Relaxed structures: VNi

In VNi, every V atom was replaced by Mg, Cr, Mn or Nb. Each began in the structure of VNi, and the atoms and the lattice relaxed within its symmetry.

VNi (P4/mmm), relaxed in SOGGA11 (VASP):
{"group": "P4/mmm", "cell": {"a": 2.582, "c": 3.812}, "sites": [["Ni", "1d", 0.5, 0.5, 0.5], ["V", "1a", 0, 0, 0]]}

VNi (P4/mmm), relaxed in MS2 (VASP):
{"group": "P4/mmm", "cell": {"a": 2.491, "c": 3.705}, "sites": [["Ni", "1d", 0.5, 0.5, 0.5], ["V", "1a", 0, 0, 0]]}

MgNi (P4/mmm), relaxed in r2SCAN (our DFT code):
{"group": "P4/mmm", "cell": {"a": 2.941, "c": 3.161}, "sites": [["Mg", "1a", 0, 0, 0], ["Ni", "1d", 0.5, 0.5, 0.5]]}

MgNi (P4/mmm), relaxed in SOGGA11 (VASP):
{"group": "P4/mmm", "cell": {"a": 3.023, "c": 3.32}, "sites": [["Mg", "1a", 0, 0, 0], ["Ni", "1d", 0.5, 0.5, 0.5]]}

MgNi (P4/mmm), relaxed in LDA (our DFT code):
{"group": "P4/mmm", "cell": {"a": 2.861, "c": 3.18}, "sites": [["Mg", "1a", 0, 0, 0], ["Ni", "1d", 0.5, 0.5, 0.5]]}

MgNi (P4/mmm), relaxed in MS2 (VASP):
{"group": "P4/mmm", "cell": {"a": 2.919, "c": 3.181}, "sites": [["Mg", "1a", 0, 0, 0], ["Ni", "1d", 0.5, 0.5, 0.5]]}

MgNi (P4/mmm), relaxed in HSE06 (our DFT code):
{"group": "P4/mmm", "cell": {"a": 2.955, "c": 3.142}, "sites": [["Mg", "1a", 0, 0, 0], ["Ni", "1d", 0.5, 0.5, 0.5]]}

MgNi (P4/mmm), relaxed in HISS (our DFT code):
{"group": "P4/mmm", "cell": {"a": 2.93, "c": 3.163}, "sites": [["Mg", "1a", 0, 0, 0], ["Ni", "1d", 0.5, 0.5, 0.5]]}

CrNi (P4/mmm), relaxed in r2SCAN (our DFT code):
{"group": "P4/mmm", "cell": {"a": 2.404, "c": 3.728}, "sites": [["Cr", "1a", 0, 0, 0], ["Ni", "1d", 0.5, 0.5, 0.5]]}

CrNi (P4/mmm), relaxed in PBEsol (VASP):
{"group": "P4/mmm", "cell": {"a": 2.401, "c": 3.694}, "sites": [["Cr", "1a", 0, 0, 0], ["Ni", "1d", 0.5, 0.5, 0.5]]}

CrNi (P4/mmm), relaxed in SOGGA11 (VASP):
{"group": "P4/mmm", "cell": {"a": 2.484, "c": 3.823}, "sites": [["Cr", "1a", 0, 0, 0], ["Ni", "1d", 0.5, 0.5, 0.5]]}

CrNi (P4/mmm), relaxed in LDA (our DFT code):
{"group": "P4/mmm", "cell": {"a": 2.378, "c": 3.66}, "sites": [["Cr", "1a", 0, 0, 0], ["Ni", "1d", 0.5, 0.5, 0.5]]}

CrNi (P4/mmm), relaxed in MS2 (VASP):
{"group": "P4/mmm", "cell": {"a": 2.377, "c": 3.741}, "sites": [["Cr", "1a", 0, 0, 0], ["Ni", "1d", 0.5, 0.5, 0.5]]}

CrNi (P4/mmm), relaxed in HSE06 (our DFT code):
{"group": "P4/mmm", "cell": {"a": 2.367, "c": 3.803}, "sites": [["Cr", "1a", 0, 0, 0], ["Ni", "1d", 0.5, 0.5, 0.5]]}

CrNi (P4/mmm), relaxed in HISS (our DFT code):
{"group": "P4/mmm", "cell": {"a": 2.348, "c": 3.8}, "sites": [["Cr", "1a", 0, 0, 0], ["Ni", "1d", 0.5, 0.5, 0.5]]}

MnNi (P4/mmm), spin-polarized, relaxed in r2SCAN (our DFT code):
{"group": "P4/mmm", "cell": {"a": 2.915, "c": 2.929}, "sites": [["Mn", "1a", 0, 0, 0], ["Ni", "1d", 0.5, 0.5, 0.5]]}

MnNi (P4/mmm), spin-polarized, relaxed in HSE06 (our DFT code):
{"group": "P4/mmm", "cell": {"a": 2.964, "c": 2.951}, "sites": [["Mn", "1a", 0, 0, 0], ["Ni", "1d", 0.5, 0.5, 0.5]]}

MnNi (P4/mmm), spin-polarized, relaxed in HISS (our DFT code):
{"group": "P4/mmm", "cell": {"a": 2.968, "c": 2.951}, "sites": [["Mn", "1a", 0, 0, 0], ["Ni", "1d", 0.5, 0.5, 0.5]]}

NbNi (P4/mmm), relaxed in SOGGA11 (VASP):
{"group": "P4/mmm", "cell": {"a": 2.72, "c": 3.934}, "sites": [["Nb", "1a", 0, 0, 0], ["Ni", "1d", 0.5, 0.5, 0.5]]}

NbNi (P4/mmm), relaxed in LDA (our DFT code):
{"group": "P4/mmm", "cell": {"a": 2.679, "c": 3.742}, "sites": [["Nb", "1a", 0, 0, 0], ["Ni", "1d", 0.5, 0.5, 0.5]]}

NbNi (P4/mmm), relaxed in MS2 (VASP):
{"group": "P4/mmm", "cell": {"a": 2.702, "c": 3.787}, "sites": [["Nb", "1a", 0, 0, 0], ["Ni", "1d", 0.5, 0.5, 0.5]]}

NbNi (P4/mmm), relaxed in HSE06 (our DFT code):
{"group": "P4/mmm", "cell": {"a": 2.701, "c": 3.811}, "sites": [["Nb", "1a", 0, 0, 0], ["Ni", "1d", 0.5, 0.5, 0.5]]}

NbNi (P4/mmm), relaxed in HISS (our DFT code):
{"group": "P4/mmm", "cell": {"a": 2.692, "c": 3.809}, "sites": [["Nb", "1a", 0, 0, 0], ["Ni", "1d", 0.5, 0.5, 0.5]]}

NbNi (P4/mmm), held on the lattice of VNi, spin-polarized, relaxed in r2SCAN (our DFT code):
{"group": "P4/mmm", "cell": {"a": 2.498, "c": 3.71}, "sites": [["Nb", "1a", 0, 0, 0], ["Ni", "1d", 0.5, 0.5, 0.5]]}

NbNi (P4/mmm), held on the lattice of VNi, spin-polarized, relaxed in PBEsol (VASP):
{"group": "P4/mmm", "cell": {"a": 2.488, "c": 3.69}, "sites": [["Nb", "1a", 0, 0, 0], ["Ni", "1d", 0.5, 0.5, 0.5]]}

NbNi (P4/mmm), held on the lattice of VNi, spin-polarized, relaxed in SOGGA11 (VASP):
{"group": "P4/mmm", "cell": {"a": 2.582, "c": 3.812}, "sites": [["Nb", "1a", 0, 0, 0], ["Ni", "1d", 0.5, 0.5, 0.5]]}

NbNi (P4/mmm), held on the lattice of VNi, spin-polarized, relaxed in LDA (our DFT code):
{"group": "P4/mmm", "cell": {"a": 2.461, "c": 3.654}, "sites": [["Nb", "1a", 0, 0, 0], ["Ni", "1d", 0.5, 0.5, 0.5]]}

NbNi (P4/mmm), held on the lattice of VNi, spin-polarized, relaxed in MS2 (VASP):
{"group": "P4/mmm", "cell": {"a": 2.491, "c": 3.705}, "sites": [["Nb", "1a", 0, 0, 0], ["Ni", "1d", 0.5, 0.5, 0.5]]}

NbNi (P4/mmm), held on the lattice of VNi, spin-polarized, relaxed in HSE06 (our DFT code):
{"group": "P4/mmm", "cell": {"a": 2.481, "c": 3.729}, "sites": [["Nb", "1a", 0, 0, 0], ["Ni", "1d", 0.5, 0.5, 0.5]]}

NbNi (P4/mmm), held on the lattice of VNi, spin-polarized, relaxed in HISS (our DFT code):
{"group": "P4/mmm", "cell": {"a": 2.472, "c": 3.719}, "sites": [["Nb", "1a", 0, 0, 0], ["Ni", "1d", 0.5, 0.5, 0.5]]}
